Relaxed structures: Ga4AlSb5

In Ga4AlSb5, a fraction x of the Ga atoms was replaced by In. Every composition used one cell of 20 atoms with 8 of these sites, and the atoms and the lattice relaxed.

In3Ga5Al2Sb10 (Pm), relaxed in PBE (VASP):
{"group": "Pm", "cell": {"a": 7.783, "b": 4.494, "c": 18.475, "beta": 98.1}, "sites": [["Al", "1a", 0.4035, 0, 0.1998], ["Al", "1b", 0.8955, 0.5, 0.2019], ["Ga", "1a", 0.1955, 0, 0.5994], ["Ga", "1a", 0.8001, 0, 0.4002], ["Ga", "1b", 0.1021, 0.5, 0.7981], ["Ga", "1b", 0.4975, 0.5, 0.0016], ["Ga", "1b", 0.7038, 0.5, 0.5975], ["In", "1a", 0.0016, 0, 0.0029], ["In", "1a", 0.5979, 0, 0.7981], ["In", "1b", 0.2994, 0.5, 0.4008], ["Sb", "1a", 0.0534, 0, 0.1592], ["Sb", "1a", 0.2367, 0, 0.7464], ["Sb", "1a", 0.4625, 0, 0.3466], ["Sb", "1a", 0.6394, 0, 0.9538], ["Sb", "1a", 0.8495, 0, 0.5476], ["Sb", "1b", 0.1598, 0.5, 0.9455], ["Sb", "1b", 0.353, 0.5, 0.5567], ["Sb", "1b", 0.5481, 0.5, 0.1496], ["Sb", "1b", 0.7636, 0.5, 0.7448], ["Sb", "1b", 0.9369, 0.5, 0.3494]]}

In5Ga3Al2Sb10 (Pm), relaxed in PBE (VASP):
{"group": "Pm", "cell": {"a": 7.881, "b": 4.554, "c": 18.732, "beta": 98.09}, "sites": [["Al", "1a", 0.4042, 0, 0.2021], ["Al", "1b", 0.8994, 0.5, 0.2039], ["Ga", "1a", 0.1991, 0, 0.5977], ["Ga", "1a", 0.596, 0, 0.7971], ["Ga", "1a", 0.8028, 0, 0.3984], ["In", "1a", 0.9968, 0, 0.0052], ["In", "1b", 0.0997, 0.5, 0.7982], ["In", "1b", 0.298, 0.5, 0.3979], ["In", "1b", 0.5032, 0.5, 0.0023], ["In", "1b", 0.6993, 0.5, 0.5979], ["Sb", "1a", 0.0533, 0, 0.1605], ["Sb", "1a", 0.2577, 0, 0.7436], ["Sb", "1a", 0.4636, 0, 0.3476], ["Sb", "1a", 0.6464, 0, 0.9431], ["Sb", "1a", 0.8606, 0, 0.5445], ["Sb", "1b", 0.15, 0.5, 0.9514], ["Sb", "1b", 0.3388, 0.5, 0.5512], ["Sb", "1b", 0.554, 0.5, 0.1566], ["Sb", "1b", 0.7391, 0.5, 0.7517], ["Sb", "1b", 0.9382, 0.5, 0.3489]]}

In3GaAlSb5 (Pm), relaxed in PBE (VASP):
{"group": "Pm", "cell": {"a": 7.923, "b": 4.588, "c": 18.858, "beta": 98.01}, "sites": [["Al", "1a", 0.4002, 0, 0.2], ["Al", "1b", 0.8999, 0.5, 0.1995], ["Ga", "1a", 0.2037, 0, 0.5997], ["Ga", "1a", 0.5968, 0, 0.7997], ["In", "1a", 0.8023, 0, 0.3994], ["In", "1a", 0.9971, 0, 0.0021], ["In", "1b", 0.1007, 0.5, 0.7974], ["In", "1b", 0.2982, 0.5, 0.3986], ["In", "1b", 0.5023, 0.5, 0.0028], ["In", "1b", 0.6986, 0.5, 0.602], ["Sb", "1a", 0.0514, 0, 0.1562], ["Sb", "1a", 0.2607, 0, 0.7447], ["Sb", "1a", 0.4495, 0, 0.3446], ["Sb", "1a", 0.6452, 0, 0.9446], ["Sb", "1a", 0.864, 0, 0.5527], ["Sb", "1b", 0.1506, 0.5, 0.9499], ["Sb", "1b", 0.3397, 0.5, 0.5516], ["Sb", "1b", 0.5527, 0.5, 0.1565], ["Sb", "1b", 0.7389, 0.5, 0.7548], ["Sb", "1b", 0.9475, 0.5, 0.3432]]}

In4AlSb5 (Cm), relaxed in r2SCAN (VASP):
{"group": "Cm", "cell": {"a": 7.922, "b": 4.595, "c": 18.858, "beta": 97.94}, "sites": [["Al", "2a", 0.4005, 0, 0.1998], ["In", "2a", 0.0015, 0, 0.0056], ["In", "2a", 0.1007, 0.5, 0.8018], ["In", "2a", 0.1993, 0, 0.5982], ["In", "2a", 0.2988, 0.5, 0.3949], ["Sb", "2a", 0.0529, 0, 0.1578], ["Sb", "2a", 0.1505, 0.5, 0.9533], ["Sb", "2a", 0.2497, 0, 0.7497], ["Sb", "2a", 0.3484, 0.5, 0.5462], ["Sb", "2a", 0.4478, 0, 0.3427]]}

In4AlSb5 (Cm), relaxed in PBE (VASP):
{"group": "Cm", "cell": {"a": 7.999, "b": 4.661, "c": 19.103, "beta": 97.83}, "sites": [["Al", "2a", 0.0998, 0.5, 0.8002], ["In", "2a", 0.2012, 0, 0.6055], ["In", "2a", 0.2996, 0.5, 0.4018], ["In", "2a", 0.3986, 0, 0.1978], ["In", "2a", 0.4982, 0.5, 0.9939], ["Sb", "2a", 0.0529, 0.5, 0.6578], ["Sb", "2a", 0.1516, 0, 0.4542], ["Sb", "2a", 0.2506, 0.5, 0.2504], ["Sb", "2a", 0.3501, 0, 0.0466], ["Sb", "2a", 0.4475, 0.5, 0.8418]]}
